Relaxed structures: CdSe

One point defect at a time was put into CdSe: Se vacancy; Cd vacancy; Se interstitial. The perfect cell has 36 atoms. Its lattice was held, and the atoms relaxed.

A neutral Se interstitial in CdSe (P63mc), 36-atom cell, relaxed in PBEsol (VASP):
37
Lattice="0 7.4619 7.0306 -6.4622 3.7309 -7.0306 -6.4622 -3.7309 7.0306" pbc="T T T"
Se -8.605 2.535 -4.424
Se -6.5 6.282 -4.411
Se -4.275 2.526 -4.327
Se -7.354 4.42 -1.166
Se -6.328 1.023 -0.867
Se -4.183 5.024 -0.883
Se -6.405 8.743 -0.865
Se -10.654 1.218 -0.767
Se -2.057 1.285 -0.825
Cd -4.297 2.51 -0.162
Cd -8.394 2.31 0.13
Cd -6.276 6.36 0.157
Se -4.487 2.653 2.452
Se -6.411 -1.21 2.719
Se -8.655 2.53 2.701
Se -10.732 6.3 2.748
Se -6.457 6.327 2.735
Se -2.124 6.275 2.699
Cd -2.325 1.38 3.164
Cd -10.842 1.293 3.532
Cd -6.473 1.304 3.533
Cd -4.301 5.037 3.509
Cd -8.573 5.009 3.556
Cd -6.469 8.835 3.575
Se -3.297 0.873 5.631
Se -4.213 4.99 6.141
Se -6.474 1.292 6.167
Se -8.578 4.981 6.201
Cd -6.335 -1.185 7.016
Cd -2.093 6.251 7.02
Cd -8.564 2.526 7.105
Cd -6.374 6.072 7.126
Cd -10.728 6.214 7.098
Cd -4.37 2.629 7.194
Cd -6.431 1.278 10.559
Cd -8.575 5.027 10.611
Cd -4.243 5.071 10.674
